Relaxed structures: Cd2TiO4

In Cd2TiO4, a fraction x of the Ti atoms was replaced by Zr. Every composition used one cell of 28 atoms with 4 of these sites, and the atoms and the lattice relaxed.

Cd2TiO4 (P4322), relaxed in PBEsol (VASP):
{"group": "P4_322", "cell": {"a": 6.452, "c": 8.736}, "sites": [["Cd", "4a", 0, 0.2624, 0], ["Cd", "4c", 0.2477, 0.2477, 0.625], ["O", "8d", 0.0532, 0.2832, 0.2632], ["O", "8d", 0.284, 0.4835, 0.0253], ["Ti", "4b", 0.2578, 0.5, 0.25]]}

Cd8ZrTi3O16 (P2), relaxed in PBEsol (VASP):
{"group": "P2", "cell": {"a": 6.487, "b": 6.49, "c": 8.838, "beta": 90.56}, "sites": [["Cd", "1a", 0, 0.2614, 0], ["Cd", "1b", 0, 0.7446, 0.5], ["Cd", "2e", 0.2473, 0.2491, 0.6202], ["Cd", "2e", 0.2486, 0.7474, 0.87], ["Cd", "2e", 0.2569, 0.9972, 0.2495], ["O", "2e", 0.0492, 0.7158, 0.2453], ["O", "2e", 0.0502, 0.2834, 0.2651], ["O", "2e", 0.2695, 0.0402, 0.9884], ["O", "2e", 0.2729, 0.4914, 0.0317], ["O", "2e", 0.2825, 0.521, 0.4765], ["O", "2e", 0.2846, 0.9493, 0.5108], ["O", "2e", 0.4774, 0.2833, 0.2362], ["O", "2e", 0.4821, 0.7155, 0.2777], ["Ti", "1d", 0.5, 0.7468, 0.5], ["Ti", "2e", 0.2517, 0.5001, 0.2576], ["Zr", "1c", 0.5, 0.2599, 0]]}

Cd4ZrTiO8 (P2221), relaxed in PBEsol (VASP):
{"group": "P222_1", "cell": {"a": 6.516, "b": 6.531, "c": 8.941}, "sites": [["Cd", "2a", 0.2523, 0, 0], ["Cd", "2c", 0, 0.2543, 0.75], ["Cd", "4e", 0.2477, 0.2537, 0.3749], ["O", "4e", 0.0466, 0.2845, 0.0065], ["O", "4e", 0.2709, 0.0375, 0.7413], ["O", "4e", 0.2714, 0.4865, 0.7798], ["O", "4e", 0.4768, 0.2846, 0.9836], ["Ti", "2b", 0.2456, 0.5, 0], ["Zr", "2d", 0.5, 0.2561, 0.75]]}

Cd8Zr3TiO16 (P2), relaxed in PBEsol (VASP):
{"group": "P2", "cell": {"a": 6.568, "b": 6.557, "c": 9.029, "beta": 90.5}, "sites": [["Cd", "1a", 0, 0.7539, 0], ["Cd", "1b", 0, 0.2495, 0.5], ["Cd", "2e", 0.2487, 0.9984, 0.7504], ["Cd", "2e", 0.2526, 0.2488, 0.1204], ["Cd", "2e", 0.2546, 0.7478, 0.3702], ["O", "2e", 0.0337, 0.7286, 0.7488], ["O", "2e", 0.0346, 0.2713, 0.7603], ["O", "2e", 0.2707, 0.0328, 0.4954], ["O", "2e", 0.2748, 0.4836, 0.5224], ["O", "2e", 0.2838, 0.5275, 0.9855], ["O", "2e", 0.2859, 0.9551, 0.0049], ["O", "2e", 0.4811, 0.2728, 0.7315], ["O", "2e", 0.4839, 0.7282, 0.7813], ["Ti", "1c", 0.5, 0.7574, 0], ["Zr", "1d", 0.5, 0.2472, 0.5], ["Zr", "2e", 0.2503, 0.5011, 0.7565]]}

Cd2ZrO4 (P4322), relaxed in PBEsol (VASP):
{"group": "P4_322", "cell": {"a": 6.601, "c": 9.115}, "sites": [["Cd", "4a", 0, 0.2434, 0], ["Cd", "4c", 0.2532, 0.2532, 0.625], ["O", "8d", 0.031, 0.272, 0.2526], ["O", "8d", 0.274, 0.4791, 0.0203], ["Zr", "4b", 0.2445, 0.5, 0.25]]}
